Relaxed structures: BaTiO3

Biaxial strain was applied to BaTiO3 in the (001) plane. Positive strain is tensile. The atoms and the rest of the lattice relaxed, so that the only stress is the imposed one.

BaTiO3 (Pm-3m), unstable to distortion according to a learned potential, relaxed in PBEsol (VASP):
{"group": "Pm-3m", "cell": {"a": 3.972}, "sites": [["Ba", "1b", 0.5, 0.5, 0.5], ["O", "3d", 0, 0, 0.5], ["Ti", "1a", 0, 0, 0]]}

BaTiO3 (Pm-3m), -0.8% biaxial strain in the (001) plane, relaxed in PBEsol (VASP):
{"group": "P4/mmm", "cell": {"a": 3.94, "c": 3.994}, "sites": [["Ba", "1d", 0.5, 0.5, 0.5], ["O", "1b", 0, 0, 0.5], ["O", "2f", 0, 0.5, 0], ["Ti", "1a", 0, 0, 0]]}

BaTiO3 (Pm-3m), -1.6% biaxial strain in the (001) plane, relaxed in PBEsol (VASP):
{"group": "P4/mmm", "cell": {"a": 3.908, "c": 4.018}, "sites": [["Ba", "1d", 0.5, 0.5, 0.5], ["O", "1b", 0, 0, 0.5], ["O", "2f", 0, 0.5, 0], ["Ti", "1a", 0, 0, 0]]}

BaTiO3 (Pm-3m), -2.4% biaxial strain in the (001) plane, relaxed in PBEsol (VASP):
{"group": "P4/mmm", "cell": {"a": 3.877, "c": 4.042}, "sites": [["Ba", "1d", 0.5, 0.5, 0.5], ["O", "1b", 0, 0, 0.5], ["O", "2f", 0, 0.5, 0], ["Ti", "1a", 0, 0, 0]]}

BaTiO3 (Pm-3m), -2.4% biaxial strain in the (001) plane, relaxed in LDA (SIESTA):
{"group": "P4/mmm", "cell": {"a": 3.85, "c": 4.013}, "sites": [["Ba", "1d", 0.5, 0.5, 0.5], ["O", "1b", 0, 0, 0.5], ["O", "2f", 0, 0.5, 0], ["Ti", "1a", 0, 0, 0]]}

BaTiO3 (Pm-3m), -2.4% biaxial strain in the (001) plane, other dimensions held, relaxed in PBEsol (VASP):
{"group": "P4/mmm", "cell": {"a": 3.877, "c": 3.972}, "sites": [["Ba", "1d", 0.5, 0.5, 0.5], ["O", "1b", 0, 0, 0.5], ["O", "2f", 0, 0.5, 0], ["Ti", "1a", 0, 0, 0]]}

BaTiO3 (Pm-3m), -2.4% biaxial strain in the (001) plane, other dimensions held, relaxed in LDA (SIESTA):
{"group": "P4/mmm", "cell": {"a": 3.85, "c": 3.945}, "sites": [["Ba", "1d", 0.5, 0.5, 0.5], ["O", "1b", 0, 0, 0.5], ["O", "2f", 0, 0.5, 0], ["Ti", "1a", 0, 0, 0]]}
